Relaxed structures: Rb3KH4

In Rb3KH4, a fraction x of the Rb atoms was replaced by Cs. Every composition used one cell of 8 atoms with 3 of these sites, and the atoms and the lattice relaxed.

Rb3KH4 (Pm-3m), relaxed in LDA (ABINIT):
{"group": "Pm-3m", "cell": {"a": 5.719}, "sites": [["H", "1b", 0.5, 0.5, 0.5], ["H", "3d", 0, 0, 0.5], ["K", "1a", 0, 0, 0], ["Rb", "3c", 0, 0.5, 0.5]]}

Rb3KH4 (Pm-3m), relaxed in r2SCAN+D3(BJ) (our DFT code):
{"group": "Pm-3m", "cell": {"a": 5.873}, "sites": [["H", "1b", 0.5, 0.5, 0.5], ["H", "3d", 0, 0, 0.5], ["K", "1a", 0, 0, 0], ["Rb", "3c", 0, 0.5, 0.5]]}

Rb3KH4 (Pm-3m), relaxed in MS1 (VASP):
{"group": "Pm-3m", "cell": {"a": 5.989}, "sites": [["H", "1b", 0.5, 0.5, 0.5], ["H", "3d", 0, 0, 0.5], ["K", "1a", 0, 0, 0], ["Rb", "3c", 0, 0.5, 0.5]]}

Rb3KH4 (Pm-3m), relaxed in HSE06 (our DFT code):
{"group": "Pm-3m", "cell": {"a": 5.945}, "sites": [["H", "1b", 0.5, 0.5, 0.5], ["H", "3d", 0, 0, 0.5], ["K", "1a", 0, 0, 0], ["Rb", "3c", 0, 0.5, 0.5]]}

Rb3KH4 (Pm-3m), relaxed in rev-vdW-DF2 (CP2K):
{"group": "Pm-3m", "cell": {"a": 5.791}, "sites": [["H", "1b", 0.5, 0.5, 0.5], ["H", "3d", 0, 0, 0.5], ["K", "1a", 0, 0, 0], ["Rb", "3c", 0, 0.5, 0.5]]}

CsRb2KH4 (P4/mmm), relaxed in PBEsol (our DFT code):
{"group": "P4/mmm", "cell": {"a": 5.974, "c": 5.964}, "sites": [["Cs", "1c", 0.5, 0.5, 0], ["H", "1b", 0, 0, 0.5], ["H", "1d", 0.5, 0.5, 0.5], ["H", "2f", 0, 0.5, 0], ["K", "1a", 0, 0, 0], ["Rb", "2e", 0, 0.5, 0.5]]}

CsRb2KH4 (P4/mmm), relaxed in LDA (ABINIT):
{"group": "P4/mmm", "cell": {"a": 5.834, "c": 5.823}, "sites": [["Cs", "1c", 0.5, 0.5, 0], ["H", "1b", 0, 0, 0.5], ["H", "1d", 0.5, 0.5, 0.5], ["H", "2f", 0, 0.5, 0], ["K", "1a", 0, 0, 0], ["Rb", "2e", 0, 0.5, 0.5]]}

CsRb2KH4 (P4/mmm), relaxed in r2SCAN+D3(BJ) (our DFT code):
{"group": "P4/mmm", "cell": {"a": 6.002, "c": 5.993}, "sites": [["Cs", "1c", 0.5, 0.5, 0], ["H", "1b", 0, 0, 0.5], ["H", "1d", 0.5, 0.5, 0.5], ["H", "2f", 0, 0.5, 0], ["K", "1a", 0, 0, 0], ["Rb", "2e", 0, 0.5, 0.5]]}

CsRb2KH4 (P4/mmm), relaxed in MS1 (VASP):
{"group": "P4/mmm", "cell": {"a": 6.117, "c": 6.11}, "sites": [["Cs", "1c", 0.5, 0.5, 0], ["H", "1b", 0, 0, 0.5], ["H", "1d", 0.5, 0.5, 0.5], ["H", "2f", 0, 0.5, 0], ["K", "1a", 0, 0, 0], ["Rb", "2e", 0, 0.5, 0.5]]}

CsRb2KH4 (P4/mmm), relaxed in rev-vdW-DF2 (CP2K):
{"group": "P4/mmm", "cell": {"a": 5.914, "c": 5.9}, "sites": [["Cs", "1c", 0.5, 0.5, 0], ["H", "1b", 0, 0, 0.5], ["H", "1d", 0.5, 0.5, 0.5], ["H", "2f", 0, 0.5, 0], ["K", "1a", 0, 0, 0], ["Rb", "2e", 0, 0.5, 0.5]]}

Cs2RbKH4 (P4/mmm), relaxed in PBEsol (our DFT code):
{"group": "P4/mmm", "cell": {"a": 6.055, "c": 6.085}, "sites": [["Cs", "2e", 0, 0.5, 0.5], ["H", "1b", 0, 0, 0.5], ["H", "1d", 0.5, 0.5, 0.5], ["H", "2f", 0, 0.5, 0], ["K", "1a", 0, 0, 0], ["Rb", "1c", 0.5, 0.5, 0]]}

Cs2RbKH4 (P4/mmm), relaxed in LDA (ABINIT):
{"group": "P4/mmm", "cell": {"a": 5.911, "c": 5.942}, "sites": [["Cs", "2e", 0, 0.5, 0.5], ["H", "1b", 0, 0, 0.5], ["H", "1d", 0.5, 0.5, 0.5], ["H", "2f", 0, 0.5, 0], ["K", "1a", 0, 0, 0], ["Rb", "1c", 0.5, 0.5, 0]]}

Cs2RbKH4 (P4/mmm), relaxed in HSE06 (our DFT code):
{"group": "P4/mmm", "cell": {"a": 6.169, "c": 6.193}, "sites": [["Cs", "2e", 0, 0.5, 0.5], ["H", "1b", 0, 0, 0.5], ["H", "1d", 0.5, 0.5, 0.5], ["H", "2f", 0, 0.5, 0], ["K", "1a", 0, 0, 0], ["Rb", "1c", 0.5, 0.5, 0]]}

Cs2RbKH4 (P4/mmm), relaxed in rev-vdW-DF2 (CP2K):
{"group": "P4/mmm", "cell": {"a": 6.114, "c": 5.9}, "sites": [["Cs", "2e", 0, 0.5, 0.5], ["H", "1b", 0, 0, 0.5], ["H", "1d", 0.5, 0.5, 0.5], ["H", "2f", 0, 0.5, 0], ["K", "1a", 0, 0, 0], ["Rb", "1c", 0.5, 0.5, 0]]}

Cs3KH4 (Pm-3m), relaxed in r2SCAN (our DFT code):
{"group": "Pm-3m", "cell": {"a": 6.254}, "sites": [["Cs", "3c", 0, 0.5, 0.5], ["H", "1b", 0.5, 0.5, 0.5], ["H", "3d", 0, 0, 0.5], ["K", "1a", 0, 0, 0]]}

Cs3KH4 (Pm-3m), relaxed in r2SCAN+D3(BJ) (our DFT code):
{"group": "Pm-3m", "cell": {"a": 6.198}, "sites": [["Cs", "3c", 0, 0.5, 0.5], ["H", "1b", 0.5, 0.5, 0.5], ["H", "3d", 0, 0, 0.5], ["K", "1a", 0, 0, 0]]}

Cs3KH4 (Pm-3m), relaxed in MS1 (VASP):
{"group": "Pm-3m", "cell": {"a": 6.325}, "sites": [["Cs", "3c", 0, 0.5, 0.5], ["H", "1b", 0.5, 0.5, 0.5], ["H", "3d", 0, 0, 0.5], ["K", "1a", 0, 0, 0]]}

Cs3KH4 (Pm-3m), relaxed in HSE06 (our DFT code):
{"group": "Pm-3m", "cell": {"a": 6.272}, "sites": [["Cs", "3c", 0, 0.5, 0.5], ["H", "1b", 0.5, 0.5, 0.5], ["H", "3d", 0, 0, 0.5], ["K", "1a", 0, 0, 0]]}

Cs3KH4 (Pm-3m), relaxed in rev-vdW-DF2 (CP2K):
{"group": "Pm-3m", "cell": {"a": 6.194}, "sites": [["Cs", "3c", 0, 0.5, 0.5], ["H", "1b", 0.5, 0.5, 0.5], ["H", "3d", 0, 0, 0.5], ["K", "1a", 0, 0, 0]]}
